Relaxed structures: Ag3SiTe4

In Ag3SiTe4, a fraction x of the Si atoms was replaced by Ge. Every composition used one cell of 16 atoms with 2 of these sites, and the atoms and the lattice relaxed.

Ag6SiGeTe8 (Pm), relaxed in PBEsol (VASP):
{"group": "Pm", "cell": {"a": 7.308, "b": 8.536, "c": 7.598, "beta": 90.18}, "sites": [["Ag", "1a", 0.0014, 0, 0.1536], ["Ag", "1b", 0.4989, 0.5, 0.8489], ["Ag", "2c", 0.0118, 0.258, 0.6723], ["Ag", "2c", 0.5127, 0.248, 0.3266], ["Ge", "1a", 0.504, 0, 0.8295], ["Si", "1b", 0.9995, 0.5, 0.1719], ["Te", "1a", 0.3734, 0, 0.1496], ["Te", "1a", 0.8633, 0, 0.8228], ["Te", "1b", 0.349, 0.5, 0.1747], ["Te", "1b", 0.871, 0.5, 0.8607], ["Te", "2c", 0.3818, 0.2465, 0.6621], ["Te", "2c", 0.8837, 0.2594, 0.3332]]}

Ag3GeTe4 (Pmn21), relaxed in PBEsol (VASP):
{"group": "Pmn2_1", "cell": {"a": 8.581, "b": 7.618, "c": 7.325}, "sites": [["Ag", "2a", 0, 0.8449, 0.9998], ["Ag", "4b", 0.2456, 0.6723, 0.5116], ["Ge", "2a", 0, 0.1696, 0.5025], ["Te", "2a", 0, 0.1743, 0.8617], ["Te", "2a", 0, 0.8501, 0.3709], ["Te", "4b", 0.2454, 0.3369, 0.3811]]}
